Relaxed structures: Hg5S3Se2

Films of Hg5S3Se2 with (100) faces were cut to different thicknesses. Each has the bulk's composition, and bare surfaces. Indices refer to the conventional cell of the ordered crystal (C2). On the cubic axes of the simpler crystal in which S and Se aren't told apart, (100) is of the type {310}. The in-plane lattice was held at the bulk's, and all atoms relaxed.

Hg5S3Se2 (C2), relaxed in PBEsol:
{"group": "C2", "cell": {"a": 13.353, "b": 5.98, "c": 9.441, "beta": 134.94}, "sites": [["Hg", "2a", 0, 0.4229, 0], ["Hg", "4c", 0.0919, 0.8991, 0.7909], ["Hg", "4c", 0.1961, 0.3895, 0.5919], ["S", "2b", 0, 0.1486, 0.5], ["S", "4c", 0.1032, 0.65, 0.3054], ["Se", "4c", 0.1999, 0.1507, 0.1025]]}

The (100) surface of Hg5S3Se2 (C2), 4.7 Å film, relaxed in PBEsol:
10
Lattice="5.9804 0 0 0 9.4411 0 0 0 16.7781" pbc="T T F"
Se 1.69 3.451 6.311
S 5.04 6.478 7.146
Hg 3.574 3.014 7.785
Hg 0.739 7.935 7.863
Hg 0.881 4.716 8.389
S 2.448 9.436 8.389
Hg 0.739 1.496 8.915
Hg 3.574 6.417 8.993
S 5.04 2.953 9.632
Se 1.69 5.98 10.467

The (100) surface of Hg5S3Se2 (C2), 9.5 Å film, relaxed in PBEsol:
20
Lattice="5.9804 0 0 0 9.4411 0 0 0 21.5041" pbc="T T F"
Se 1.844 3.425 6.088
S 4.903 6.54 7.337
Hg 0.636 8.057 7.7
Hg 3.493 2.82 7.751
Hg 0.496 4.611 7.869
S 2.318 0.054 8.405
S 5.208 2.789 9.397
Hg 3.679 7.449 9.425
Se 2.012 5.532 10.132
Hg 0.828 0.779 10.314
Hg 3.818 3.926 11.19
Se 5.002 8.615 11.372
S 2.218 1.917 12.107
Hg 0.689 6.698 12.079
S 5.308 4.651 13.099
Hg 3.486 0.094 13.635
Hg 0.503 1.886 13.753
Hg 3.626 6.09 13.804
S 1.913 7.607 14.167
Se 4.834 1.28 15.416

The (100) surface of Hg5S3Se2 (C2), 14.2 Å film, relaxed in PBEsol:
30
Lattice="5.9804 0 0 0 9.4411 0 0 0 26.2302" pbc="T T F"
Se 1.824 3.337 6.126
S 4.923 6.586 7.291
Hg 0.639 8.109 7.728
Hg 3.499 2.798 7.789
Hg 0.53 4.686 7.819
S 2.335 0.068 8.483
S 5.214 2.896 9.435
Hg 3.645 7.383 9.395
Se 1.988 5.501 10.131
Hg 0.746 0.943 10.277
Hg 3.656 3.77 11.276
Se 5.109 8.519 11.263
Hg 0.65 6.535 12.149
S 2.098 1.943 12.194
S 5.106 4.711 13.115
Hg 3.414 9.431 13.115
S 2.098 7.478 14.036
Hg 0.65 2.886 14.081
Se 5.109 0.902 14.967
Hg 3.656 5.651 14.955
Hg 0.746 8.478 15.953
Se 1.988 3.92 16.1
Hg 3.645 2.038 16.835
S 5.214 6.525 16.795
S 2.335 9.354 17.748
Hg 0.53 4.735 18.412
Hg 3.499 6.623 18.441
Hg 0.639 1.312 18.502
S 4.923 2.835 18.939
Se 1.824 6.085 20.104

The (100) surface of Hg5S3Se2 (C2), 18.9 Å film, relaxed in PBEsol:
40
Lattice="5.9804 0 0 0 9.4411 0 0 0 30.9563" pbc="T T F"
Se 1.822 3.309 6.149
S 4.908 6.571 7.301
Hg 0.639 8.083 7.716
Hg 3.493 2.796 7.828
Hg 0.503 4.669 7.808
S 2.338 0.045 8.455
Hg 3.641 7.384 9.422
S 5.207 2.903 9.471
Se 1.986 5.495 10.131
Hg 0.739 0.928 10.232
Hg 3.653 3.806 11.329
Se 5.12 8.518 11.272
S 2.097 1.925 12.153
Hg 0.67 6.531 12.154
Hg 3.446 0.028 13.134
S 5.1 4.748 13.16
Hg 0.578 2.828 13.982
S 2.116 7.499 14.035
Se 5.086 0.901 15.021
Hg 3.67 5.736 15.039
Se 2.096 3.795 15.935
Hg 0.68 8.401 15.917
S 5.106 6.638 16.921
Hg 3.568 1.868 16.974
Hg 0.456 4.668 17.823
S 2.11 9.389 17.796
S 5.088 2.771 18.804
Hg 3.66 7.606 18.802
Hg 0.662 0.89 19.628
Se 2.13 5.619 19.685
Hg 3.73 3.768 20.724
Se 4.977 8.642 20.826
S 2.217 1.793 21.485
Hg 0.651 6.753 21.534
S 5.329 4.651 22.501
Hg 3.493 0.027 23.148
Hg 0.503 1.9 23.129
Hg 3.629 6.054 23.24
S 1.918 7.566 23.655
Se 4.812 1.387 24.807
